Trigonal Cd2B from first principles

Cd2B was modelled from Mg2B (P-3m1) by replacing Mg by Cd.

Our DFT code relaxed the cell in r2SCAN, with our DFT code's soft PAW datasets, plane waves to 500 eV, Gaussian smearing of 0.1 eV. A copy was also relaxed with the hybrid HSE06 (our DFT code).

Computing times, on virtual CPUs of a shared AMD EPYC server
Method | k-points | One run
r2SCAN (our DFT code) | 15×15×4 | 40 s on 1 CPU
r2SCAN+SOC (our DFT code) | 15×15×4 | 51 s on 2 CPUs
SCAN+rVV10 (VASP) | 15×15×4 | not given
HSE06 (our DFT code) | 12×12×3 | 28 s on 6 CPUs
One run is the wall time to compute the 6-atom cell from scratch, at fixed geometry with those k-points, plus any analysis of its bands, orbitals and charges, which differs between methods.

The plasma energy is the unscreened one, from the bands' slopes on the Fermi surface, which was sampled on a fine grid of its own, and not on the k-mesh. It is not the plasmon's energy, which is shifted by transitions between bands. Among metals that have been measured, Drude fits to optical data mostly come within 10% of such values for simple and noble metals. They are up to about 40% lower for transition metals and their compounds, and lower still for strongly correlated ones. The mean over directions is a root mean square. The product ρλ of resistivity and mean free path follows from the Fermi surface alone, which was sampled on a fine grid of its own, and not on the k-mesh. It assumes one mean free path λ for all electrons, and gives neither ρ nor λ by itself. The smaller it is, the less resistivity a thin film's or wire's surfaces add. As a guide to real films it is rough: among metals that have been measured, fits to resistivity against thickness match it for some, and are larger for most, at times tenfold. The mean over directions is a harmonic one. HSE06 tends to make a metal's bands too wide and its moments too large, so a GGA is often nearer to measurement.

Property | Method and value
Formation energy (eV/atom) | r2SCAN gives 0.264, HSE06 gives 0.268
Volume per atom (Å³) | r2SCAN gives 16.21, HSE06 gives 16.34
Drude plasma energy (mean over directions), in eV | r2SCAN gives 7.68
Resistivity times mean free path, ρλ (mean over directions), in 10⁻¹⁶ Ω m² | r2SCAN gives 10.4

It has no band gap in r2SCAN, and the states at the Fermi level are mainly Cd s, B p and Cd p. It has none in HSE06 either. Local-orbital PBEsol in the program CP2K has no result, as its relaxation didn't settle in 14 steps.

At 0 K, PBEsol in our DFT code finds an imaginary vibration in a supercell of 300 atoms, which may only come from too few k-points. In r2SCAN it is unstable against its elements.

The crystal is trigonal (P-3m1). Its primitive cell in POSCAR format:
Cd2B
1.0
3.1744 0 0
-1.5872 2.7491 0
0 0 11.147
B Cd
2 4
Direct
0.3333 0.6667 0.0007
0.6667 0.3333 0.9993
0 0 0.1757
0 0 0.8243
0.3333 0.6667 0.3917
0.6667 0.3333 0.6083